Trigonal Mn3Ni2Cu from first principles

Mn3Ni2Cu was derived from Co3Ni2Cu (P3m1; itself made from Co by substitution) by replacing Co by Mn.

How was it computed?
VASP relaxed the cell in PBEsol, with PBE PAW potentials (Mn_pv, Ni, Cu), a 500 eV cutoff, Gaussian smearing of 0.1 eV. A copy was also relaxed with the machine-learned potential PET-OMat-S.

Computing times, on virtual CPUs of a shared Intel Xeon server
Method | k-points | One run
PBEsol (VASP) | 19×19×4 | 3.9 min on 8 CPUs
PET-OMat-S | n/a | under 1 s on 1 CPU
One run is the wall time to compute the 6-atom cell from scratch, at fixed geometry with those k-points, plus any analysis of its bands, orbitals and charges, which differs between methods.

The formation energy's elemental references include antiferromagnetic fcc Mn. The density of states is a broadened average over interpolated bands, and can be 20% or more from the value at the Fermi level itself. The spins were started parallel, and another order may lie lower.

Where are the atoms?
The crystal is trigonal (P3m1). Its primitive cell in POSCAR format:
Mn3Ni2Cu
1.0
2.4582 0 0
-1.2291 2.1288 0
0 0 12.0316
Mn Ni Cu
3 2 1
Direct
0.6667 0.3333 0.4272
0 0 0.5807
0 0 0.9149
0.6667 0.3333 0.0766
0.6667 0.3333 0.7504
0 0 0.2502

What does the calculation predict?
Property | PBEsol | PET-OMat-S
Formation energy (eV/atom) | 0.037 | 0.042
Spin moment per atom (μB) | 0.09 | n/a
Volume per atom (Å³) | 10.49 | 10.91
Bulk modulus (GPa) | n/a | 172
Density of states at E_F (states/eV per atom) | 1.30 | n/a

It has no band gap in PBEsol, and the states at the Fermi level are mainly Mn d and Ni d. RPA@PBEsol in the program VASP has no result, as its orbitals don't keep the cell's spin state.

What is known of its stability?
At 0 K, PET-OMat-S finds no imaginary vibration at the zone centre. In PBEsol it is unstable against its elements.